Computed properties of RhCu4Al5 (C2/m)

RhCu4Al5 was modelled from CoCu4Al5 (C2/m; itself made from AlCu by substitution) by replacing Co by Rh.

Structure relaxed by r2SCAN in our DFT code. Relaxed separately: PBEsol (our DFT code) and the machine-learned potential MACE-MPA-0.

Computing times, on virtual CPUs of a shared AMD EPYC server
Method | k-points | One run
r2SCAN (our DFT code) | 8×8×8 | 2.8 min on 1 CPU
PBEsol (our DFT code) | 8×8×8 | 1.9 min on 1 CPU
SCAN+rVV10 (VASP) | 8×8×8 | not given
r2SCAN (our DFT code, second run) | 8×8×8 | 1.7 min on 1 CPU
HISS (our DFT code) | 8×8×8 | 68 s on 12 CPUs
HSE06 (our DFT code) | 8×8×8 | 70 s on 12 CPUs
MACE-MPA-0 | n/a | under 1 s on 1 CPU
One run is the wall time to compute the 10-atom cell from scratch, at fixed geometry with those k-points, plus any analysis of its bands, orbitals and charges, which differs between methods.

The density of states is a broadened average over interpolated bands, and can be 20% or more from the value at the Fermi level itself.

Monoclinic, C2/m (No. 12), with a = 12.082 Å, b = 4.031 Å, c = 6.793 Å, β = 122.8°
Al 2d (0, 1/2, 1/2), 4i (0.8503, 0, 0.149), 4i (0.6246, 0, 0.231)
Rh 2a (0, 0, 0)
Cu 4i (0.2638, 0, 0.281), 4i (0.1154, 0, 0.456)

At 0 K, PBEsol finds no imaginary vibration at the zone centre.

Property | r2SCAN | PBEsol | MACE-MPA-0
Formation energy (eV/atom) | −0.386 | −0.372 | −0.382
Volume per atom (Å³) | 13.91 | 13.83 | 14.22
Bulk modulus (GPa) | 137 | 136 | 126
Density of states at E_F (states/eV per atom) | 0.26 | 0.28 | n/a
Shear modulus (GPa) | 77 | 73 | 67
Debye temperature from elasticity (K) | 497 | 487 | 466
Highest phonon at Γ (cm⁻¹) | n/a | 377 | 378

It has no band gap in r2SCAN. It has none in HISS or HSE06 either.